Computed properties of PbTi2ZrS6 (P4/mmm)

PbTi2ZrS6 was built from PbTi2SnO6 (P4/mmm; itself made from PbTiO3 by substitution) by replacing O by S, then replacing Sn by Zr.

GPAW relaxed the cell in PBE, with GPAW's PBE PAW data sets, plane waves to 550 eV, Gaussian smearing of 0.1 eV. That geometry also served for r2SCAN (VASP). A copy was also relaxed with the machine-learned potential PET-OMAD-S.

Computing times, on virtual CPUs of a shared server
Method | k-points | One run
PBE (GPAW) | 6×6×3 | 2 min on 2 CPUs
r2SCAN (VASP) | 6×6×3 | not given
PET-OMAD-S | n/a | under 1 s on 1 CPU
One run is the wall time to compute the 10-atom cell from scratch, at fixed geometry with those k-points, plus any analysis of its bands, orbitals and charges, which differs between methods.

A machine-learned potential finds that this structure, once disturbed, distorts and gains at least 359 meV per atom. The density of states is a broadened average over interpolated bands, and can be 20% or more from the value at the Fermi level itself. In a related crystal, the density of states at E_F still moved on a denser k-mesh. The formation energy's elemental references include the S8 molecule.

The crystal is tetragonal, P4/mmm (No. 123), with a = 4.499 Å, c = 10.017 Å. Its sites are S 4i (0, 1/2, 0.1809), 1c (1/2, 1/2, 0), 1d (1/2, 1/2, 1/2); Ti 2h (1/2, 1/2, 0.2637); Zr 1a (0, 0, 0); Pb 1b (0, 0, 1/2).

Property | PBE | PET-OMAD-S | r2SCAN
Formation energy (eV/atom) | −0.786 | −0.860 | n/a
Volume per atom (Å³) | 20.27 | 19.48 | n/a
Density of states at E_F (states/eV per atom) | 0.60 | n/a | 0.48

It has no band gap in PBE.

At 0 K, PET-OMAD-S finds it unstable, with imaginary vibration at the zone centre (down to 222i cm⁻¹).